Relaxed structures: Mn3SnN

In Mn3SnN, every N atom was replaced by C or O. Each began in the structure of Mn3SnN, and the atoms and the lattice relaxed within its symmetry.

Mn3SnC (P-4m2), spin-polarized, relaxed in PBE (VASP):
{"group": "P-4m2", "cell": {"a": 3.951, "c": 3.89}, "sites": [["C", "1c", 0.5, 0.5, 0.5], ["Mn", "1b", 0.5, 0.5, 0], ["Mn", "2g", 0, 0.5, 0.506], ["Sn", "1a", 0, 0, 0]]}
